Relaxed structures: HfSnSe2Te2

Biaxial strain was applied to HfSnSe2Te2 in the (100) plane. Positive strain is tensile. Indices refer to the conventional cell of the ordered crystal (C2/m). The atoms and the rest of the lattice relaxed, so that the only stress is the imposed one.

HfSnSe2Te2 (C2/m), relaxed in r2SCAN+D3(BJ) (our DFT code) (doubtful: it relaxed to a cell whose proportions differ from the given one's by over 8%):
{"group": "C2/m", "cell": {"a": 14.846, "b": 3.829, "c": 7.011, "beta": 116.41}, "sites": [["Hf", "2d", 0, 0.5, 0.5], ["Se", "4i", 0.1119, 0, 0.7662], ["Sn", "2a", 0, 0, 0], ["Te", "4i", 0.1369, 0.5, 0.3008]]}

HfSnSe2Te2 (C2/m), relaxed in HSE06+D3(BJ) (our DFT code):
{"group": "C2/m", "cell": {"a": 13.893, "b": 3.831, "c": 6.928, "beta": 118.59}, "sites": [["Hf", "2d", 0, 0.5, 0.5], ["Se", "4i", 0.1219, 0, 0.4592], ["Sn", "2a", 0, 0, 0], ["Te", "4i", 0.1489, 0.5, 0.9757]]}

HfSnSe2Te2 (C2/m), relaxed in rev-vdW-DF2 (CP2K):
{"group": "C2/m", "cell": {"a": 14.619, "b": 3.867, "c": 7.191, "beta": 117.41}, "sites": [["Hf", "2d", 0, 0.5, 0.5], ["Se", "4i", 0.1157, 0, 0.7646], ["Sn", "2a", 0, 0, 0], ["Te", "4i", 0.1441, 0.5, 0.3181]]}

HfSnSe2Te2 (C2/m), -1% biaxial strain in the (100) plane, relaxed in rVV10 (our DFT code):
{"group": "C2/m", "cell": {"a": 14.596, "b": 3.891, "c": 7.235, "beta": 119.71}, "sites": [["Hf", "2d", 0, 0.5, 0.5], ["Se", "4i", 0.1184, 0, 0.4617], ["Sn", "2a", 0, 0, 0], ["Te", "4i", 0.1489, 0.5, 0.968]]}

HfSnSe2Te2 (C2/m), -1% biaxial strain in the (100) plane, relaxed in r2SCAN+D3(BJ) (our DFT code) (doubtful: it relaxed to a cell whose proportions differ from the given one's by over 8%):
{"group": "C2/m", "cell": {"a": 14.934, "b": 3.79, "c": 6.942, "beta": 115.71}, "sites": [["Hf", "2d", 0, 0.5, 0.5], ["Se", "4i", 0.1119, 0, 0.7658], ["Sn", "2a", 0, 0, 0], ["Te", "4i", 0.1367, 0.5, 0.2994]]}

HfSnSe2Te2 (C2/m), -1% biaxial strain in the (100) plane, relaxed in HSE06+D3(BJ) (our DFT code):
{"group": "C2/m", "cell": {"a": 14.154, "b": 3.794, "c": 6.856, "beta": 118.49}, "sites": [["Hf", "2d", 0, 0.5, 0.5], ["Se", "4i", 0.1211, 0, 0.4599], ["Sn", "2a", 0, 0, 0], ["Te", "4i", 0.1468, 0.5, 0.977]]}

HfSnSe2Te2 (C2/m), +1% biaxial strain in the (100) plane, relaxed in rVV10 (our DFT code):
{"group": "C2/m", "cell": {"a": 14.347, "b": 3.97, "c": 7.382, "beta": 120.33}, "sites": [["Hf", "2d", 0, 0.5, 0.5], ["Se", "4i", 0.1183, 0, 0.4614], ["Sn", "2a", 0, 0, 0], ["Te", "4i", 0.1498, 0.5, 0.966]]}

HfSnSe2Te2 (C2/m), +1% biaxial strain in the (100) plane, relaxed in r2SCAN+D3(BJ) (our DFT code) (doubtful: it relaxed to a cell whose proportions differ from the given one's by over 8%):
{"group": "C2/m", "cell": {"a": 14.72, "b": 3.866, "c": 7.081, "beta": 117.24}, "sites": [["Hf", "2d", 0, 0.5, 0.5], ["Se", "4i", 0.1124, 0, 0.767], ["Sn", "2a", 0, 0, 0], ["Te", "4i", 0.1376, 0.5, 0.303]]}

HfSnSe2Te2 (C2/m), +1% biaxial strain in the (100) plane, relaxed in HSE06+D3(BJ) (our DFT code):
{"group": "C2/m", "cell": {"a": 13.741, "b": 3.87, "c": 6.996, "beta": 118.83}, "sites": [["Hf", "2d", 0, 0.5, 0.5], ["Se", "4i", 0.1219, 0, 0.4588], ["Sn", "2a", 0, 0, 0], ["Te", "4i", 0.1496, 0.5, 0.9749]]}

HfSnSe2Te2 (C2/m), +2% biaxial strain in the (100) plane, relaxed in rVV10 (our DFT code) (doubtful):
{"group": "C2/m", "cell": {"a": 14.25, "b": 4.009, "c": 7.455, "beta": 120.72}, "sites": [["Hf", "2d", 0, 0.5, 0.5], ["Se", "4i", 0.118, 0, 0.4616], ["Sn", "2a", 0, 0, 0], ["Te", "4i", 0.1499, 0.5, 0.9653]]}

HfSnSe2Te2 (C2/m), +2% biaxial strain in the (100) plane, relaxed in r2SCAN+D3(BJ) (our DFT code):
{"group": "C2/m", "cell": {"a": 14.609, "b": 3.905, "c": 7.15, "beta": 118.66}, "sites": [["Hf", "2d", 0, 0.5, 0.5], ["Se", "4i", 0.1133, 0, 0.7702], ["Sn", "2a", 0, 0, 0], ["Te", "4i", 0.1389, 0.5, 0.3081]]}

HfSnSe2Te2 (C2/m), +2% biaxial strain in the (100) plane, relaxed in HSE06+D3(BJ) (our DFT code):
{"group": "C2/m", "cell": {"a": 13.643, "b": 3.908, "c": 7.065, "beta": 119.19}, "sites": [["Hf", "2d", 0, 0.5, 0.5], ["Se", "4i", 0.1216, 0, 0.4583], ["Sn", "2a", 0, 0, 0], ["Te", "4i", 0.1497, 0.5, 0.9742]]}

HfSnSe2Te2 (C2/m), +2% biaxial strain in the (100) plane, relaxed in rev-vdW-DF2 (CP2K):
{"group": "C2/m", "cell": {"a": 14.446, "b": 3.944, "c": 7.333, "beta": 120.13}, "sites": [["Hf", "2d", 0, 0.5, 0.5], ["Se", "4i", 0.1172, 0, 0.7698], ["Sn", "2a", 0, 0, 0], ["Te", "4i", 0.148, 0.5, 0.3307]]}

HfSnSe2Te2 (C2/m), +2% biaxial strain in the (100) plane, other dimensions held, relaxed in rVV10 (our DFT code):
{"group": "C2/m", "cell": {"a": 14.534, "b": 4.009, "c": 7.455, "beta": 120.51}, "sites": [["Hf", "2d", 0, 0.5, 0.5], ["Se", "4i", 0.1156, 0, 0.4601], ["Sn", "2a", 0, 0, 0], ["Te", "4i", 0.1483, 0.5, 0.9637]]}

HfSnSe2Te2 (C2/m), +2% biaxial strain in the (100) plane, other dimensions held, relaxed in r2SCAN+D3(BJ) (our DFT code) (doubtful: it relaxed to a cell whose proportions differ from the given one's by over 8%):
{"group": "C2/m", "cell": {"a": 14.922, "b": 3.905, "c": 7.152, "beta": 116.91}, "sites": [["Hf", "2d", 0, 0.5, 0.5], ["Se", "4i", 0.1093, 0, 0.7626], ["Sn", "2a", 0, 0, 0], ["Te", "4i", 0.1345, 0.5, 0.299]]}

HfSnSe2Te2 (C2/m), +2% biaxial strain in the (100) plane, other dimensions held, relaxed in HSE06+D3(BJ) (our DFT code):
{"group": "C2/m", "cell": {"a": 13.955, "b": 3.908, "c": 7.064, "beta": 119.04}, "sites": [["Hf", "2d", 0, 0.5, 0.5], ["Se", "4i", 0.119, 0, 0.4569], ["Sn", "2a", 0, 0, 0], ["Te", "4i", 0.1469, 0.5, 0.9733]]}
